Relaxed structures: Cd2ZnS3

Films of Cd2ZnS3 with (100) faces were cut to different thicknesses. Each has the bulk's composition, and bare surfaces. Indices refer to the conventional cell of the ordered crystal (C2). The in-plane lattice was held at the bulk's, and all atoms relaxed.

Cd2ZnS3 (C2), relaxed in PBEsol (GPAW):
{"group": "C2", "cell": {"a": 12.684, "b": 5.649, "c": 8.012, "beta": 108.7}, "sites": [["Cd", "2a", 0, 0.0007, 0], ["Cd", "2b", 0, 0.0018, 0.5], ["Cd", "4c", 0.1664, 0.4991, 0.3282], ["S", "4c", 0.0106, 0.734, 0.756], ["S", "4c", 0.1682, 0.2687, 0.5974], ["S", "4c", 0.1742, 0.2473, 0.0738], ["Zn", "4c", 0.1701, 0.4995, 0.8399]]}

The (100) surface of Cd2ZnS3 (C2), 6.0 Å film, relaxed in PBEsol (GPAW):
12
Lattice="5.6492 0 0 0 8.0122 0 0 0 17.1856" pbc="T T F"
S 4.319 1.847 6.41
S 4.319 6.105 6.41
Cd 5.411 3.976 6.898
Zn 5.422 7.982 6.998
S 1.498 7.982 8.499
Cd 3.039 1.973 8.593
Cd 3.039 5.979 8.593
S 1.498 3.976 8.687
Zn 5.422 3.976 10.188
Cd 5.411 7.982 10.288
S 4.319 2.099 10.775
S 4.319 5.853 10.775

The (100) surface of Cd2ZnS3 (C2), 12.0 Å film, relaxed in PBEsol (GPAW):
24
Lattice="5.6492 0 0 0 8.0122 0 0 0 23.1935" pbc="T T F"
S 4.276 1.856 6.374
S 4.289 6.096 6.39
Cd 5.337 3.969 6.997
Zn 5.328 7.989 7.047
Cd 2.919 1.977 8.476
Cd 2.918 5.982 8.474
S 1.4 7.983 8.528
S 1.424 3.983 8.754
S 4.416 2.069 10.552
S 4.275 5.86 10.644
Zn 0.071 4.011 10.677
Cd 0.065 7.923 10.675
Cd 2.89 2.002 12.519
S 1.45 4.066 12.55
Zn 2.896 5.915 12.517
S 1.592 7.856 12.642
S 4.248 5.942 14.439
S 4.225 1.943 14.666
Cd 0.094 3.944 14.719
Cd 0.094 7.949 14.718
Zn 2.503 1.936 16.147
Cd 2.513 5.956 16.196
S 1.452 0.057 16.82
S 1.464 3.829 16.803

The (100) surface of Cd2ZnS3 (C2), 18.0 Å film, relaxed in PBEsol (GPAW):
36
Lattice="5.6492 0 0 0 8.0122 0 0 0 29.2013" pbc="T T F"
S 4.243 1.857 6.378
S 4.257 6.095 6.39
Cd 5.311 3.97 6.986
Zn 5.3 7.989 7.034
Cd 2.9 1.978 8.492
Cd 2.898 5.98 8.485
S 1.38 7.983 8.505
S 1.398 3.983 8.741
S 4.383 2.071 10.575
Cd 0.036 7.928 10.637
Zn 0.045 4.008 10.657
S 4.252 5.86 10.656
S 1.448 4.063 12.514
Zn 2.878 5.918 12.545
Cd 2.88 1.997 12.579
S 1.578 7.858 12.593
S 4.191 5.943 14.476
Cd 0.05 3.946 14.601
Cd 0.054 7.952 14.601
S 4.191 1.949 14.725
S 1.578 0.034 16.608
Cd 2.88 5.895 16.622
Zn 2.878 1.975 16.656
S 1.448 3.83 16.687
S 4.252 2.033 18.545
Zn 0.045 3.884 18.545
S 4.383 5.821 18.626
Cd 0.036 7.977 18.564
S 1.398 3.91 20.46
Cd 2.898 1.913 20.716
Cd 2.9 5.914 20.71
S 1.38 7.922 20.696
Cd 5.311 3.923 22.216
Zn 5.3 7.916 22.167
S 4.257 1.797 22.811
S 4.243 6.036 22.823
